Zr2TiSiO8 (Pm)

Zr2TiSiO8 was built from TiO2 (Pnma) by making a 2 + 2 superlattice of Ti and Zr (100) planes, then replacing 50% of the Ti by Si in an ordered pattern.

Structure relaxed by HSE06 in the program VASP. Relaxed separately: r2SCAN (VASP) and the machine-learned potential SevenNet-0.

Computing times, on virtual CPUs of a shared Intel Xeon server
Method | k-points | One run
HSE06 (VASP) | 4×3×2 | not given
r2SCAN (VASP) | 8×5×3 | not given
mBEEF (VASP) | 8×5×3 | not given
MS2 (GPAW) | 8×5×3 | 7.7 min on 6 CPUs
DD-RSH-CAM (VASP) | 4×3×2 | not given
SevenNet-0 | n/a | under 1 s on 1 CPU
One run is the wall time to compute the 12-atom cell from scratch, at fixed geometry with those k-points, plus any analysis of its bands, orbitals and charges, which differs between methods. One run of DD-RSH-CAM (VASP) leaves out the run for its permittivity. Semilocal runs correct the energies, forces and stresses of HSE06 (VASP) for a coarse k-mesh, and a single run's time leaves them out.

A machine-learned potential finds that this structure, once disturbed, distorts and gains at least 81 meV per atom. The HSE06 k-mesh is coarse, which can put its gap about 0.1 eV off.

data_Zr2TiSiO8
_symmetry_space_group_name_H-M 'Pm'
_symmetry_Int_Tables_number 6
_cell_length_a 4.816
_cell_length_b 3.069
_cell_length_c 9.749
_cell_angle_alpha 90
_cell_angle_beta 90.23
_cell_angle_gamma 90
loop_
_atom_site_label
_atom_site_fract_x
_atom_site_fract_y
_atom_site_fract_z
O1 0.6608 0.5 0.7283
O2 0.313 0 0.2623
O3 0.1633 0 0.7809
O4 0.8542 0.5 0.2257
O5 0.2894 0.5 0.5156
O6 0.6882 0 0.4382
O7 0.8185 0 0.0042
O8 0.2031 0.5 0.0599
Zr1 0.9596 0.5 0.879
Si1 0.0547 0 0.1427
Zr2 0.4524 0 0.6227
Ti1 0.5428 0.5 0.3407

Property | HSE06 | r2SCAN | SevenNet-0
Band gap (eV) | 4.26 | 2.92 | n/a
Formation energy (eV/atom) | −3.105 | −3.222 | −2.929
Volume per atom (Å³) | 12.00 | 12.04 | 12.44
Harmonic-mean hole mass (m_e) | n/a | 1.53 | n/a

In HSE06 the gap is direct; the valence edge is mainly O p; the conduction edge is mainly Ti d. The hybrid DD-RSH-CAM in the program VASP disagrees on the band gap, giving 5.62 eV.

At 0 K, PBEsol in the program VASP finds it unstable, with imaginary vibration at the zone centre (down to 66i cm⁻¹).